PbCd2Se3 (Imm2)

PbCd2Se3 was modelled from PbCd2Te3 (Imm2; itself made from CdTe by substitution) by replacing Te by Se.

Method
The geometry is from PBEsol (GPAW, 550 eV cutoff) under symmetry constraints. Single-point runs followed with the hybrid HSE06 (VASP). Values from the machine-learned potential SevenNet-l3i5 follow a separate relaxation.

Computing times, on virtual CPUs of a shared server
Method | k-points | One run
PBEsol (GPAW) | 5×5×5 | 3.1 min on 2 CPUs
HSE06 (VASP) | 3×3×3 | not given
SevenNet-l3i5 | n/a | under 1 s on 1 CPU
One run is the wall time to compute the 6-atom cell from scratch, at fixed geometry with those k-points, plus any analysis of its bands, orbitals and charges, which differs between methods.

The HSE06 k-mesh misses a band edge, which was reached by a step of 0.56 eV along the PBEsol bands. Spin-orbit coupling is left out of the properties listed below, though the crystal holds Pb. In PBEsol, the conduction edge lies off the points of symmetry and was only roughly located, which at times puts the electron mass 10% or more off.

Properties
Property | Method and value
Band gap (eV) | PBEsol gives 1.41, HSE06 gives 2.26
Formation energy (eV/atom) | PBEsol gives −0.445, SevenNet-l3i5 gives −0.546
Volume per atom (Å³) | PBEsol gives 31.22, SevenNet-l3i5 gives 33.40
Bulk modulus (GPa) | SevenNet-l3i5 gives 39
Harmonic-mean electron mass (m_e) | PBEsol gives 0.343

In PBEsol the gap is indirect; the valence edge is mainly Se p; the conduction edge is mainly Cd s, Se s and Pb p.

Stability
At 0 K, SevenNet-l3i5 finds no imaginary vibration in a supercell of 24 atoms.

Structure
The crystal is orthorhombic (Imm2). Its primitive cell in POSCAR format:
PbCd2Se3
1.0
-4.3626 0 0
0 0 -6.2769
2.1813 -6.8397 -3.1384
Cd Se Pb
2 3 1
Direct
0.3286 0.674 0.6572
0.6714 0.3313 0.3428
0.8193 0.4488 0.6386
0.5 0.7034 0
0.1807 0.0874 0.3614
0 0.005 0

Cd has 4 Se at 2.62 to 2.66 Å; Pb has 4 Se at 2.89 to 2.97 Å.